Relaxed structures: Ba7Sb4O

Films of Ba7Sb4O were cut with (001) or (010) faces. Each has the bulk's composition, and bare surfaces. Indices refer to the conventional cell of the ordered crystal (C2/m). The in-plane lattice was held at the bulk's, and all atoms relaxed.

The (001) surface of Ba7Sb4O (C2/m), 9.7 Å film, relaxed in HSE06:
12
Lattice="5.7673 0 0 -2.8837 9.0856 0 0 0 21.9681" pbc="T T F"
Ba 0 1.86 6.757
Sb 2.884 0.147 7.611
Ba 2.884 7.042 8.628
Sb 0 4.571 8.934
Ba 2.884 2.829 9.688
Ba 0 7.613 10.984
O 2.884 7.613 10.984
Ba 0 3.311 12.281
Sb 2.884 1.569 13.035
Ba 2.884 8.184 13.34
Sb 0 5.992 14.357
Ba 2.884 4.28 15.211

The (001) surface of Ba7Sb4O (C2/m), 9.7 Å film, relaxed in PBEsol:
12
Lattice="5.6782 0 0 -2.8391 8.9197 0 0 0 21.9681" pbc="T T F"
Ba 0 1.874 6.794
Sb 2.839 0.182 7.685
Ba 2.839 6.946 8.629
Sb 0 4.532 8.929
Ba 2.839 2.833 9.751
Ba 0 7.474 10.984
O 2.839 7.474 10.984
Ba 0 3.195 12.217
Sb 2.839 1.495 13.039
Ba 2.839 8.001 13.34
Sb 0 5.846 14.284
Ba 2.839 4.154 15.174

The (001) surface of Ba7Sb4O (C2/m), 9.7 Å film, relaxed in r2SCAN:
12
Lattice="5.7724 0 0 -2.8862 9.0951 0 0 0 21.9681" pbc="T T F"
Ba 0 1.881 6.746
Sb 2.886 0.168 7.621
Ba 2.886 7.059 8.611
Sb 0 4.588 8.925
Ba 2.886 2.851 9.703
Ba 0 7.621 10.984
O 2.886 7.621 10.984
Ba 0 3.295 12.265
Sb 2.886 1.558 13.043
Ba 2.886 8.183 13.357
Sb 0 5.978 14.347
Ba 2.886 4.265 15.223

The (010) surface of Ba7Sb4O (C2/m), 8.5 Å film, relaxed in HSE06:
36
Lattice="14.3206 0.0422 0 -1.1073 12.4324 0 0 0 18.6779" pbc="T T F"
Ba 8.818 1.507 6.406
Ba 2.756 4.429 6.385
Sb 9.981 4.768 6.389
Sb 3.232 7.707 6.389
Ba 10.457 8.046 6.385
Ba 4.395 10.968 6.406
Sb 5.643 2.581 6.537
Sb 7.57 9.894 6.537
Ba 13.099 2.068 6.637
Ba 6.607 6.237 6.566
Ba 0.114 10.407 6.637
O 0 0 6.77
Ba 0 0 9.339
Sb 10.953 1.56 9.339
Ba 3.942 1.766 9.339
Sb 0.845 3.661 9.339
Ba 7.747 4.092 9.339
Ba 11.826 5.011 9.339
O 6.607 6.237 9.339
Ba 1.388 7.463 9.339
Ba 5.466 8.383 9.339
Sb 12.368 8.814 9.339
Ba 9.271 10.709 9.339
Sb 2.26 10.915 9.339
O 0 0 11.908
Ba 13.099 2.068 12.041
Ba 0.114 10.407 12.041
Sb 5.643 2.581 12.141
Ba 6.607 6.237 12.111
Sb 7.57 9.894 12.141
Ba 8.818 1.507 12.271
Ba 2.756 4.429 12.293
Sb 9.981 4.768 12.289
Sb 3.232 7.707 12.289
Ba 10.457 8.046 12.293
Ba 4.395 10.968 12.271

The (010) surface of Ba7Sb4O (C2/m), 8.5 Å film, relaxed in PBEsol:
36
Lattice="14.1763 0.0001 0 -1.1317 12.1688 0 0 0 18.6779" pbc="T T F"
Ba 8.747 1.388 6.448
Ba 2.713 4.28 6.409
Ba 10.332 7.889 6.409
Ba 4.298 10.781 6.448
Sb 9.848 4.636 6.454
Sb 3.196 7.533 6.454
Sb 5.603 2.482 6.585
Sb 7.441 9.687 6.585
Ba 12.957 2.021 6.668
Ba 6.522 6.084 6.655
Ba 0.088 10.148 6.668
O 0 0 6.787
Ba 0 0 9.339
Sb 10.849 1.512 9.339
Ba 3.869 1.743 9.339
Sb 0.815 3.584 9.339
Ba 7.691 3.94 9.339
Ba 11.708 4.907 9.339
O 6.522 6.084 9.339
Ba 1.337 7.262 9.339
Ba 5.354 8.229 9.339
Sb 12.23 8.585 9.339
Ba 9.176 10.426 9.339
Sb 2.196 10.657 9.339
O 0 0 11.891
Ba 12.957 2.021 12.01
Ba 6.522 6.084 12.023
Ba 0.088 10.148 12.01
Sb 5.603 2.482 12.092
Sb 7.441 9.687 12.092
Ba 8.747 1.388 12.23
Sb 9.848 4.636 12.224
Sb 3.196 7.533 12.224
Ba 4.298 10.781 12.23
Ba 2.713 4.28 12.269
Ba 10.332 7.889 12.269

The (010) surface of Ba7Sb4O (C2/m), 8.5 Å film, relaxed in r2SCAN:
36
Lattice="14.3761 0.0343 0 -1.1183 12.4203 0 0 0 18.6779" pbc="T T F"
Ba 8.862 1.48 6.401
Ba 2.76 4.399 6.363
Sb 10.012 4.771 6.391
Sb 3.246 7.684 6.391
Ba 10.498 8.056 6.363
Ba 4.396 10.974 6.401
Sb 5.673 2.56 6.541
Sb 7.585 9.895 6.541
Ba 13.143 2.072 6.636
Ba 6.629 6.227 6.58
Ba 0.114 10.382 6.636
O 0 0 6.762
Ba 0 0 9.339
Sb 10.997 1.545 9.339
Ba 3.941 1.779 9.339
Sb 0.844 3.663 9.339
Ba 7.789 4.067 9.339
Ba 11.869 5.016 9.339
O 6.629 6.227 9.339
Ba 1.388 7.439 9.339
Ba 5.469 8.387 9.339
Sb 12.414 8.792 9.339
Ba 9.317 10.675 9.339
Sb 2.261 10.91 9.339
O 0 0 11.916
Ba 13.143 2.072 12.042
Ba 0.114 10.382 12.042
Sb 5.673 2.56 12.137
Ba 6.629 6.227 12.098
Sb 7.585 9.895 12.137
Ba 8.862 1.48 12.277
Ba 2.76 4.399 12.315
Sb 10.012 4.771 12.287
Sb 3.246 7.684 12.287
Ba 10.498 8.056 12.315
Ba 4.396 10.974 12.277
